Relaxed structures: Y6WO12

Biaxial strain was applied to Y6WO12 in the (11-20) plane. Positive strain is tensile. The atoms and the rest of the lattice relaxed, so that the only stress is the imposed one.

Y6WO12 (R-3), -3% biaxial strain in the (11-20) plane, relaxed in r2SCAN:
{"group": "P-1", "cell": {"a": 6.243, "b": 6.457, "c": 6.469, "alpha": 101.95, "beta": 98.24, "gamma": 98.45}, "sites": [["O", "2i", 0.0286, 0.7041, 0.9141], ["O", "2i", 0.07, 0.9634, 0.2929], ["O", "2i", 0.181, 0.4294, 0.5823], ["O", "2i", 0.2994, 0.0703, 0.9699], ["O", "2i", 0.4154, 0.8251, 0.5745], ["O", "2i", 0.4318, 0.5976, 0.1705], ["W", "1a", 0, 0, 0], ["Y", "2i", 0.1464, 0.6093, 0.3209], ["Y", "2i", 0.3088, 0.1393, 0.6141], ["Y", "2i", 0.3909, 0.6876, 0.8555]]}

Y6WO12 (R-3), -3% biaxial strain in the (11-20) plane, relaxed in PBEsol:
{"group": "P-1", "cell": {"a": 6.206, "b": 6.421, "c": 6.434, "alpha": 101.96, "beta": 98.2, "gamma": 98.42}, "sites": [["O", "2i", 0.0288, 0.7025, 0.9134], ["O", "2i", 0.0705, 0.9627, 0.2943], ["O", "2i", 0.1812, 0.4297, 0.5815], ["O", "2i", 0.3012, 0.0704, 0.9691], ["O", "2i", 0.4165, 0.825, 0.5744], ["O", "2i", 0.4324, 0.5973, 0.1705], ["W", "1a", 0, 0, 0], ["Y", "2i", 0.1467, 0.6105, 0.3217], ["Y", "2i", 0.309, 0.1392, 0.6154], ["Y", "2i", 0.3898, 0.6871, 0.8553]]}

Y6WO12 (R-3), -1.5% biaxial strain in the (11-20) plane, relaxed in r2SCAN:
{"group": "P-1", "cell": {"a": 6.34, "b": 6.442, "c": 6.452, "alpha": 100.27, "beta": 98.44, "gamma": 98.55}, "sites": [["O", "2i", 0.0306, 0.7045, 0.9198], ["O", "2i", 0.0719, 0.9654, 0.2939], ["O", "2i", 0.1787, 0.4309, 0.5871], ["O", "2i", 0.2972, 0.0725, 0.9691], ["O", "2i", 0.4116, 0.8239, 0.5711], ["O", "2i", 0.4322, 0.5949, 0.1737], ["W", "1a", 0, 0, 0], ["Y", "2i", 0.1449, 0.6097, 0.3172], ["Y", "2i", 0.3113, 0.1412, 0.6123], ["Y", "2i", 0.3901, 0.687, 0.8561]]}

Y6WO12 (R-3), -1.5% biaxial strain in the (11-20) plane, relaxed in PBEsol:
{"group": "P-1", "cell": {"a": 6.302, "b": 6.405, "c": 6.415, "alpha": 100.25, "beta": 98.41, "gamma": 98.52}, "sites": [["O", "2i", 0.0309, 0.7029, 0.9194], ["O", "2i", 0.0722, 0.9648, 0.2955], ["O", "2i", 0.1789, 0.4314, 0.5865], ["O", "2i", 0.2989, 0.0726, 0.9685], ["O", "2i", 0.4124, 0.8238, 0.5707], ["O", "2i", 0.4328, 0.5944, 0.1738], ["W", "1a", 0, 0, 0], ["Y", "2i", 0.1451, 0.6109, 0.3178], ["Y", "2i", 0.3116, 0.1413, 0.6136], ["Y", "2i", 0.3889, 0.6865, 0.856]]}

Y6WO12 (R-3), +1.5% biaxial strain in the (11-20) plane, relaxed in r2SCAN:
{"group": "P-1", "cell": {"a": 6.422, "b": 6.438, "c": 6.533, "alpha": 98.73, "beta": 98.82, "gamma": 97.06}, "sites": [["O", "2i", 0.0356, 0.9229, 0.7082], ["O", "2i", 0.0695, 0.2936, 0.965], ["O", "2i", 0.18, 0.5888, 0.4314], ["O", "2i", 0.2952, 0.9692, 0.0785], ["O", "2i", 0.4037, 0.5675, 0.8248], ["O", "2i", 0.4345, 0.1772, 0.595], ["W", "1a", 0, 0, 0], ["Y", "2i", 0.1434, 0.316, 0.6118], ["Y", "2i", 0.3119, 0.6122, 0.1423], ["Y", "2i", 0.391, 0.8541, 0.6827]]}

Y6WO12 (R-3), +1.5% biaxial strain in the (11-20) plane, relaxed in PBEsol:
{"group": "P-1", "cell": {"a": 6.385, "b": 6.4, "c": 6.494, "alpha": 98.7, "beta": 98.79, "gamma": 97.03}, "sites": [["O", "2i", 0.0358, 0.9224, 0.7065], ["O", "2i", 0.0703, 0.2951, 0.9645], ["O", "2i", 0.1802, 0.5885, 0.432], ["O", "2i", 0.2968, 0.9684, 0.0787], ["O", "2i", 0.404, 0.5668, 0.8246], ["O", "2i", 0.4352, 0.1774, 0.5946], ["W", "1a", 0, 0, 0], ["Y", "2i", 0.1435, 0.3166, 0.6131], ["Y", "2i", 0.3125, 0.6134, 0.1426], ["Y", "2i", 0.3897, 0.854, 0.6822]]}

Y6WO12 (R-3), +3% biaxial strain in the (11-20) plane, relaxed in r2SCAN:
{"group": "P-1", "cell": {"a": 6.412, "b": 6.447, "c": 6.629, "alpha": 98.84, "beta": 98.98, "gamma": 95.54}, "sites": [["O", "2i", 0.0395, 0.9206, 0.7116], ["O", "2i", 0.0646, 0.2921, 0.9628], ["O", "2i", 0.1831, 0.5861, 0.4308], ["O", "2i", 0.2955, 0.9709, 0.0828], ["O", "2i", 0.3997, 0.5674, 0.8263], ["O", "2i", 0.4363, 0.1772, 0.5976], ["W", "1a", 0, 0, 0], ["Y", "2i", 0.1437, 0.3189, 0.6137], ["Y", "2i", 0.3107, 0.6146, 0.1418], ["Y", "2i", 0.3925, 0.8519, 0.6797]]}

Y6WO12 (R-3), +3% biaxial strain in the (11-20) plane, relaxed in PBEsol:
{"group": "P-1", "cell": {"a": 6.372, "b": 6.409, "c": 6.59, "alpha": 98.81, "beta": 98.95, "gamma": 95.49}, "sites": [["O", "2i", 0.0397, 0.92, 0.71], ["O", "2i", 0.0647, 0.2937, 0.9619], ["O", "2i", 0.1834, 0.5856, 0.4314], ["O", "2i", 0.2973, 0.9706, 0.0831], ["O", "2i", 0.3998, 0.5667, 0.8262], ["O", "2i", 0.4372, 0.1774, 0.5976], ["W", "1a", 0, 0, 0], ["Y", "2i", 0.1439, 0.3195, 0.6152], ["Y", "2i", 0.3112, 0.616, 0.1421], ["Y", "2i", 0.3914, 0.8515, 0.679]]}

Y6WO12 (R-3), +3% biaxial strain in the (11-20) plane, other dimensions held, relaxed in r2SCAN:
{"group": "P-1", "cell": {"a": 6.519, "b": 6.519, "c": 6.629, "alpha": 98.79, "beta": 98.79, "gamma": 96.96}, "sites": [["O", "2i", 0.0311, 0.7086, 0.916], ["O", "2i", 0.0813, 0.9609, 0.2874], ["O", "2i", 0.1774, 0.4333, 0.5966], ["O", "2i", 0.2905, 0.0711, 0.9628], ["O", "2i", 0.4093, 0.8201, 0.5695], ["O", "2i", 0.4314, 0.5977, 0.175], ["W", "1a", 0, 0, 0], ["Y", "2i", 0.1464, 0.6083, 0.3196], ["Y", "2i", 0.3189, 0.1444, 0.6113], ["Y", "2i", 0.3873, 0.6872, 0.8577]]}

Y6WO12 (R-3), +3% biaxial strain in the (11-20) plane, other dimensions held, relaxed in PBEsol:
{"group": "P-1", "cell": {"a": 6.481, "b": 6.481, "c": 6.59, "alpha": 98.75, "beta": 98.75, "gamma": 96.93}, "sites": [["O", "2i", 0.0315, 0.707, 0.9154], ["O", "2i", 0.082, 0.9604, 0.2889], ["O", "2i", 0.1776, 0.4341, 0.5964], ["O", "2i", 0.2921, 0.0714, 0.9619], ["O", "2i", 0.4097, 0.8199, 0.5689], ["O", "2i", 0.4321, 0.5974, 0.1752], ["W", "1a", 0, 0, 0], ["Y", "2i", 0.1467, 0.6094, 0.3204], ["Y", "2i", 0.3196, 0.1445, 0.6127], ["Y", "2i", 0.386, 0.6866, 0.8575]]}
